Relaxed structures: CoCu6Al

In CoCu6Al, one Co atom in 4 was replaced by Fe, Ni or Ga. All runs used one cell of 32 atoms, in which the atoms and the lattice relaxed.

CoCu6Al (Pmmm), spin-polarized, relaxed in r2SCAN:
{"group": "Pmmm", "cell": {"a": 3.615, "b": 3.631, "c": 7.168}, "sites": [["Al", "1h", 0.5, 0.5, 0.5], ["Co", "1a", 0, 0, 0], ["Cu", "1c", 0, 0, 0.5], ["Cu", "1f", 0.5, 0.5, 0], ["Cu", "2r", 0, 0.5, 0.2465], ["Cu", "2s", 0.5, 0, 0.2467]]}

CoCu6Al (Pmmm), spin-polarized, relaxed in PBEsol:
{"group": "Pmmm", "cell": {"a": 3.603, "b": 3.612, "c": 7.051}, "sites": [["Al", "1h", 0.5, 0.5, 0.5], ["Co", "1a", 0, 0, 0], ["Cu", "1c", 0, 0, 0.5], ["Cu", "1f", 0.5, 0.5, 0], ["Cu", "2r", 0, 0.5, 0.2443], ["Cu", "2s", 0.5, 0, 0.2444]]}

CoCu6Al (Pmmm), spin-polarized, relaxed in HSEsol:
{"group": "Pmmm", "cell": {"a": 3.637, "b": 3.646, "c": 7.157}, "sites": [["Al", "1h", 0.5, 0.5, 0.5], ["Co", "1a", 0, 0, 0], ["Cu", "1c", 0, 0, 0.5], ["Cu", "1f", 0.5, 0.5, 0], ["Cu", "2r", 0, 0.5, 0.2481], ["Cu", "2s", 0.5, 0, 0.2481]]}

CoCu6Al (Pmmm), spin-polarized, relaxed in HSE06:
{"group": "Pmmm", "cell": {"a": 3.69, "b": 3.691, "c": 7.247}, "sites": [["Al", "1h", 0.5, 0.5, 0.5], ["Co", "1a", 0, 0, 0], ["Cu", "1c", 0, 0, 0.5], ["Cu", "1f", 0.5, 0.5, 0], ["Cu", "2r", 0, 0.5, 0.2492], ["Cu", "2s", 0.5, 0, 0.2488]]}

Fe substituting for Co in CoCu6Al (Pmmm), 1 in 4, spin-polarized, relaxed in r2SCAN:
{"group": "Cmmm", "cell": {"a": 7.232, "b": 14.359, "c": 7.27}, "sites": [["Al", "8m", 0.25, 0.25, 0.2499], ["Co", "2b", 0, 0.5, 0], ["Co", "2c", 0, 0.5, 0.5], ["Co", "2d", 0, 0, 0.5], ["Cu", "4i", 0, 0.2496, 0], ["Cu", "4j", 0, 0.2501, 0.5], ["Cu", "8n", 0, 0.1232, 0.2509], ["Cu", "8n", 0, 0.3764, 0.2501], ["Cu", "8o", 0.2488, 0.5, 0.2513], ["Cu", "8p", 0.2491, 0.3766, 0], ["Cu", "8q", 0.25, 0.1236, 0.5], ["Fe", "2a", 0, 0, 0]]}

Fe substituting for Co in CoCu6Al (Pmmm), 1 in 4, spin-polarized, relaxed in PBEsol:
{"group": "Cmmm", "cell": {"a": 7.207, "b": 14.159, "c": 7.224}, "sites": [["Al", "8m", 0.25, 0.25, 0.2497], ["Co", "2b", 0, 0.5, 0], ["Co", "2c", 0, 0.5, 0.5], ["Co", "2d", 0, 0, 0.5], ["Cu", "4i", 0, 0.2494, 0], ["Cu", "4j", 0, 0.2505, 0.5], ["Cu", "8n", 0, 0.1226, 0.2514], ["Cu", "8n", 0, 0.3777, 0.2502], ["Cu", "8o", 0.2492, 0.5, 0.2509], ["Cu", "8p", 0.2485, 0.3775, 0], ["Cu", "8q", 0.2499, 0.3776, 0.5], ["Fe", "2a", 0, 0, 0]]}

Fe substituting for Co in CoCu6Al (Pmmm), 1 in 4, spin-polarized, relaxed in HSEsol:
{"group": "Cmmm", "cell": {"a": 7.288, "b": 14.393, "c": 7.262}, "sites": [["Al", "8m", 0.25, 0.25, 0.2501], ["Co", "2b", 0, 0.5, 0], ["Co", "2c", 0, 0.5, 0.5], ["Co", "2d", 0, 0, 0.5], ["Cu", "4i", 0, 0.2485, 0], ["Cu", "4j", 0, 0.2495, 0.5], ["Cu", "8n", 0, 0.1237, 0.2495], ["Cu", "8n", 0, 0.3753, 0.2509], ["Cu", "8o", 0.2481, 0.5, 0.2511], ["Cu", "8p", 0.246, 0.3755, 0], ["Cu", "8q", 0.2495, 0.1241, 0.5], ["Fe", "2a", 0, 0, 0]]}

Fe substituting for Co in CoCu6Al (Pmmm), 1 in 4, spin-polarized, relaxed in HSE06:
{"group": "Cmmm", "cell": {"a": 7.381, "b": 14.596, "c": 7.351}, "sites": [["Al", "8m", 0.25, 0.25, 0.25], ["Co", "2b", 0, 0.5, 0], ["Co", "2c", 0, 0.5, 0.5], ["Co", "2d", 0, 0, 0.5], ["Cu", "4i", 0, 0.2485, 0], ["Cu", "4j", 0, 0.2494, 0.5], ["Cu", "8n", 0, 0.1241, 0.2495], ["Cu", "8n", 0, 0.3748, 0.2509], ["Cu", "8o", 0.248, 0.5, 0.2511], ["Cu", "8p", 0.2459, 0.375, 0], ["Cu", "8q", 0.2496, 0.1245, 0.5], ["Fe", "2a", 0, 0, 0]]}

Ni substituting for Co in CoCu6Al (Pmmm), 1 in 4, spin-polarized, relaxed in r2SCAN:
{"group": "Cmmm", "cell": {"a": 7.242, "b": 14.239, "c": 7.271}, "sites": [["Al", "8m", 0.25, 0.25, 0.2501], ["Co", "2b", 0, 0.5, 0], ["Co", "2c", 0, 0.5, 0.5], ["Co", "2d", 0, 0, 0.5], ["Cu", "4i", 0, 0.251, 0], ["Cu", "4j", 0, 0.2496, 0.5], ["Cu", "8n", 0, 0.1228, 0.2485], ["Cu", "8n", 0, 0.3769, 0.2501], ["Cu", "8o", 0.249, 0, 0.2491], ["Cu", "8p", 0.248, 0.1229, 0], ["Cu", "8q", 0.2499, 0.1232, 0.5], ["Ni", "2a", 0, 0, 0]]}

Ni substituting for Co in CoCu6Al (Pmmm), 1 in 4, spin-polarized, relaxed in PBEsol:
{"group": "Cmmm", "cell": {"a": 7.211, "b": 14.08, "c": 7.226}, "sites": [["Al", "8m", 0.25, 0.25, 0.2498], ["Co", "2b", 0, 0.5, 0], ["Co", "2c", 0, 0.5, 0.5], ["Co", "2d", 0, 0, 0.5], ["Cu", "4i", 0, 0.2501, 0], ["Cu", "4j", 0, 0.25, 0.5], ["Cu", "8n", 0, 0.122, 0.2501], ["Cu", "8n", 0, 0.3779, 0.2499], ["Cu", "8o", 0.2497, 0.5, 0.2504], ["Cu", "8p", 0.2498, 0.378, 0], ["Cu", "8q", 0.25, 0.1223, 0.5], ["Ni", "2a", 0, 0, 0]]}

Ni substituting for Co in CoCu6Al (Pmmm), 1 in 4, spin-polarized, relaxed in HSEsol:
{"group": "Cmmm", "cell": {"a": 7.289, "b": 14.158, "c": 7.306}, "sites": [["Al", "8m", 0.25, 0.25, 0.2496], ["Co", "2b", 0, 0.5, 0], ["Co", "2c", 0, 0.5, 0.5], ["Co", "2d", 0, 0, 0.5], ["Cu", "4i", 0, 0.2514, 0], ["Cu", "4j", 0, 0.2493, 0.5], ["Cu", "8n", 0, 0.1231, 0.2472], ["Cu", "8n", 0, 0.3761, 0.2502], ["Cu", "8o", 0.2482, 0, 0.2483], ["Cu", "8p", 0.2469, 0.123, 0], ["Cu", "8q", 0.2496, 0.1239, 0.5], ["Ni", "2a", 0, 0, 0]]}

Ni substituting for Co in CoCu6Al (Pmmm), 1 in 4, spin-polarized, relaxed in HSE06:
{"group": "Cmmm", "cell": {"a": 7.384, "b": 14.329, "c": 7.407}, "sites": [["Al", "8m", 0.25, 0.25, 0.2495], ["Co", "2b", 0, 0.5, 0], ["Co", "2c", 0, 0.5, 0.5], ["Co", "2d", 0, 0, 0.5], ["Cu", "4i", 0, 0.2514, 0], ["Cu", "4j", 0, 0.2493, 0.5], ["Cu", "8n", 0, 0.1235, 0.247], ["Cu", "8n", 0, 0.3756, 0.2502], ["Cu", "8o", 0.2481, 0, 0.2481], ["Cu", "8p", 0.2467, 0.1233, 0], ["Cu", "8q", 0.2496, 0.1243, 0.5], ["Ni", "2a", 0, 0, 0]]}

Ga substituting for Co in CoCu6Al (Pmmm), 1 in 4, spin-polarized, relaxed in r2SCAN:
{"group": "Cmmm", "cell": {"a": 7.228, "b": 14.53, "c": 7.228}, "sites": [["Al", "8m", 0.25, 0.25, 0.2508], ["Co", "2b", 0, 0.5, 0], ["Co", "2c", 0, 0.5, 0.5], ["Co", "2d", 0, 0, 0.5], ["Cu", "4i", 0, 0.2506, 0], ["Cu", "4j", 0, 0.2501, 0.5], ["Cu", "8n", 0, 0.1248, 0.2519], ["Cu", "8n", 0, 0.3766, 0.2505], ["Cu", "8o", 0.2486, 0.5, 0.2515], ["Cu", "8p", 0.2483, 0.3754, 0], ["Cu", "8q", 0.2494, 0.3763, 0.5], ["Ga", "2a", 0, 0, 0]]}

Ga substituting for Co in CoCu6Al (Pmmm), 1 in 4, spin-polarized, relaxed in PBEsol:
{"group": "Cmmm", "cell": {"a": 7.203, "b": 14.291, "c": 7.217}, "sites": [["Al", "8m", 0.25, 0.25, 0.2508], ["Co", "2b", 0, 0.5, 0], ["Co", "2c", 0, 0.5, 0.5], ["Co", "2d", 0, 0, 0.5], ["Cu", "4i", 0, 0.2501, 0], ["Cu", "4j", 0, 0.2504, 0.5], ["Cu", "8n", 0, 0.1238, 0.2535], ["Cu", "8n", 0, 0.3777, 0.2508], ["Cu", "8o", 0.2481, 0.5, 0.2524], ["Cu", "8p", 0.2463, 0.3764, 0], ["Cu", "8q", 0.2492, 0.3774, 0.5], ["Ga", "2a", 0, 0, 0]]}

Ga substituting for Co in CoCu6Al (Pmmm), 1 in 4, spin-polarized, relaxed in HSEsol:
{"group": "Cmmm", "cell": {"a": 7.213, "b": 14.607, "c": 7.241}, "sites": [["Al", "8m", 0.25, 0.25, 0.2509], ["Co", "2b", 0, 0.5, 0], ["Co", "2c", 0, 0.5, 0.5], ["Co", "2d", 0, 0, 0.5], ["Cu", "4i", 0, 0.251, 0], ["Cu", "4j", 0, 0.2496, 0.5], ["Cu", "8n", 0, 0.125, 0.2508], ["Cu", "8n", 0, 0.376, 0.2508], ["Cu", "8o", 0.2494, 0.5, 0.2506], ["Cu", "8p", 0.2492, 0.375, 0], ["Cu", "8q", 0.2497, 0.3756, 0.5], ["Ga", "2a", 0, 0, 0]]}

Ga substituting for Co in CoCu6Al (Pmmm), 1 in 4, spin-polarized, relaxed in HSE06:
{"group": "Cmmm", "cell": {"a": 7.296, "b": 14.816, "c": 7.334}, "sites": [["Al", "8m", 0.25, 0.25, 0.2508], ["Co", "2b", 0, 0.5, 0], ["Co", "2c", 0, 0.5, 0.5], ["Co", "2d", 0, 0, 0.5], ["Cu", "4i", 0, 0.2511, 0], ["Cu", "4j", 0, 0.2496, 0.5], ["Cu", "8n", 0, 0.1254, 0.2507], ["Cu", "8n", 0, 0.3756, 0.2508], ["Cu", "8o", 0.2496, 0.5, 0.2504], ["Cu", "8p", 0.2494, 0.3746, 0], ["Cu", "8q", 0.2497, 0.3752, 0.5], ["Ga", "2a", 0, 0, 0]]}
